AuAgIn3 (C2)

AuAgIn3 was derived from AuAgSn3 (C2; itself made from AuSn4 by substitution) by replacing Sn by In.

The geometry is from PBEsol (VASP, 450 eV cutoff) under symmetry constraints. Values from the machine-learned potential MACE-MPA-0 follow a separate relaxation.

Computing times, on virtual CPUs of a shared server
Method | k-points | One run
PBEsol (VASP) | 5×5×5 | 3.7 min on 2 CPUs
r2SCAN+rVV10 (VASP) | 5×5×5 | 9.8 min on 4 CPUs
MACE-MPA-0 | n/a | under 1 s on 1 CPU
One run is the wall time to compute the 10-atom cell from scratch, at fixed geometry with those k-points, plus any analysis of its bands, orbitals and charges, which differs between methods.

The cell's proportions changed by 25% as it relaxed. The density of states is a broadened average over interpolated bands, and can be 20% or more from the value at the Fermi level itself. In a related crystal, the density of states at E_F still moved on a denser k-mesh.

The crystal is monoclinic (C2). Its primitive cell in POSCAR format:
AuAgIn3
1.0
0.49 6.4237 2.9769
0.49 -6.4237 2.9769
5.9727 0 0.4717
Ag In Au
2 6 2
Direct
0.9224 0.6714 0.7052
0.3286 0.0776 0.2948
0.604 0.8013 0.7989
0.1987 0.396 0.2011
0.0529 0.3809 0.7132
0.6191 0.9471 0.2868
0.4414 0.1016 0.7743
0.8984 0.5586 0.2257
0.0072 0.9928 0
0.5079 0.4921 0.5

At 0 K, MACE-MPA-0 finds no imaginary vibration in a supercell of 80 atoms.

Formation energy (eV/atom): PBEsol gives −0.058, MACE-MPA-0 gives −0.065
Volume per atom (Å³): PBEsol gives 22.55, MACE-MPA-0 gives 24.20
Bulk modulus (GPa): MACE-MPA-0 gives 42
Density of states at E_F (states/eV per atom): PBEsol gives 0.37

It has no band gap in PBEsol.